Relaxed structures: Ca3SeC3

Biaxial strain was applied to Ca3SeC3 in the (0001) plane. Positive strain is tensile. Indices refer to the conventional cell of the ordered crystal (P-6m2). The atoms and the rest of the lattice relaxed, so that the only stress is the imposed one.

Ca3SeC3 (P-6m2), relaxed in PBEsol (Quantum ESPRESSO):
{"group": "P-6m2", "cell": {"a": 4.035, "c": 9.157}, "sites": [["C", "1e", "2/3", "1/3", 0], ["C", "2i", "2/3", "1/3", 0.1457], ["Ca", "1a", 0, 0, 0], ["Ca", "2h", "1/3", "2/3", 0.3053], ["Se", "1b", 0, 0, 0.5]]}

Ca3SeC3 (P-6m2), -1% biaxial strain in the (0001) plane, relaxed in HSE06 (VASP):
{"group": "P-6m2", "cell": {"a": 4.044, "c": 9.271}, "sites": [["C", "1e", "2/3", "1/3", 0], ["C", "2i", "2/3", "1/3", 0.1429], ["Ca", "1a", 0, 0, 0], ["Ca", "2h", "1/3", "2/3", 0.3049], ["Se", "1b", 0, 0, 0.5]]}

Ca3SeC3 (P-6m2), -1% biaxial strain in the (0001) plane, relaxed in PBEsol (Quantum ESPRESSO):
{"group": "P-6m2", "cell": {"a": 3.995, "c": 9.187}, "sites": [["C", "1e", "2/3", "1/3", 0], ["C", "2i", "2/3", "1/3", 0.1451], ["Ca", "1a", 0, 0, 0], ["Ca", "2h", "1/3", "2/3", 0.305], ["Se", "1b", 0, 0, 0.5]]}

Ca3SeC3 (P-6m2), -1% biaxial strain in the (0001) plane, relaxed in r2SCAN (VASP):
{"group": "P-6m2", "cell": {"a": 4.045, "c": 9.274}, "sites": [["C", "1e", "2/3", "1/3", 0], ["C", "2i", "2/3", "1/3", 0.1434], ["Ca", "1a", 0, 0, 0], ["Ca", "2h", "1/3", "2/3", 0.305], ["Se", "1b", 0, 0, 0.5]]}

Ca3SeC3 (P-6m2), +1% biaxial strain in the (0001) plane, relaxed in HSE06 (VASP):
{"group": "P-6m2", "cell": {"a": 4.125, "c": 9.219}, "sites": [["C", "1e", "2/3", "1/3", 0], ["C", "2i", "2/3", "1/3", 0.1439], ["Ca", "1a", 0, 0, 0], ["Ca", "2h", "1/3", "2/3", 0.3054], ["Se", "1b", 0, 0, 0.5]]}

Ca3SeC3 (P-6m2), +1% biaxial strain in the (0001) plane, relaxed in PBEsol (Quantum ESPRESSO):
{"group": "P-6m2", "cell": {"a": 4.076, "c": 9.127}, "sites": [["C", "1e", "2/3", "1/3", 0], ["C", "2i", "2/3", "1/3", 0.1463], ["Ca", "1a", 0, 0, 0], ["Ca", "2h", "1/3", "2/3", 0.3056], ["Se", "1b", 0, 0, 0.5]]}

Ca3SeC3 (P-6m2), +1% biaxial strain in the (0001) plane, relaxed in r2SCAN (VASP):
{"group": "P-6m2", "cell": {"a": 4.126, "c": 9.22}, "sites": [["C", "1e", "2/3", "1/3", 0], ["C", "2i", "2/3", "1/3", 0.1444], ["Ca", "1a", 0, 0, 0], ["Ca", "2h", "1/3", "2/3", 0.3055], ["Se", "1b", 0, 0, 0.5]]}

Ca3SeC3 (P-6m2), +2% biaxial strain in the (0001) plane, relaxed in HSE06 (VASP):
{"group": "P-6m2", "cell": {"a": 4.166, "c": 9.195}, "sites": [["C", "1e", "2/3", "1/3", 0], ["C", "2i", "2/3", "1/3", 0.1444], ["Ca", "1a", 0, 0, 0], ["Ca", "2h", "1/3", "2/3", 0.3057], ["Se", "1b", 0, 0, 0.5]]}

Ca3SeC3 (P-6m2), +2% biaxial strain in the (0001) plane, relaxed in PBEsol (Quantum ESPRESSO):
{"group": "P-6m2", "cell": {"a": 4.116, "c": 9.099}, "sites": [["C", "1e", "2/3", "1/3", 0], ["C", "2i", "2/3", "1/3", 0.1468], ["Ca", "1a", 0, 0, 0], ["Ca", "2h", "1/3", "2/3", 0.3058], ["Se", "1b", 0, 0, 0.5]]}

Ca3SeC3 (P-6m2), +2% biaxial strain in the (0001) plane, relaxed in r2SCAN (VASP):
{"group": "P-6m2", "cell": {"a": 4.167, "c": 9.195}, "sites": [["C", "1e", "2/3", "1/3", 0], ["C", "2i", "2/3", "1/3", 0.1449], ["Ca", "1a", 0, 0, 0], ["Ca", "2h", "1/3", "2/3", 0.3057], ["Se", "1b", 0, 0, 0.5]]}

Ca3SeC3 (P-6m2), +2% biaxial strain in the (0001) plane, other dimensions held, relaxed in HSE06 (VASP):
{"group": "P-6m2", "cell": {"a": 4.166, "c": 9.245}, "sites": [["C", "1e", "2/3", "1/3", 0], ["C", "2i", "2/3", "1/3", 0.1436], ["Ca", "1a", 0, 0, 0], ["Ca", "2h", "1/3", "2/3", 0.3056], ["Se", "1b", 0, 0, 0.5]]}

Ca3SeC3 (P-6m2), +2% biaxial strain in the (0001) plane, other dimensions held, relaxed in PBEsol (Quantum ESPRESSO):
{"group": "P-6m2", "cell": {"a": 4.116, "c": 9.157}, "sites": [["C", "1e", "2/3", "1/3", 0], ["C", "2i", "2/3", "1/3", 0.146], ["Ca", "1a", 0, 0, 0], ["Ca", "2h", "1/3", "2/3", 0.3057], ["Se", "1b", 0, 0, 0.5]]}

Ca3SeC3 (P-6m2), +2% biaxial strain in the (0001) plane, other dimensions held, relaxed in r2SCAN (VASP):
{"group": "P-6m2", "cell": {"a": 4.167, "c": 9.247}, "sites": [["C", "1e", "2/3", "1/3", 0], ["C", "2i", "2/3", "1/3", 0.1442], ["Ca", "1a", 0, 0, 0], ["Ca", "2h", "1/3", "2/3", 0.3057], ["Se", "1b", 0, 0, 0.5]]}
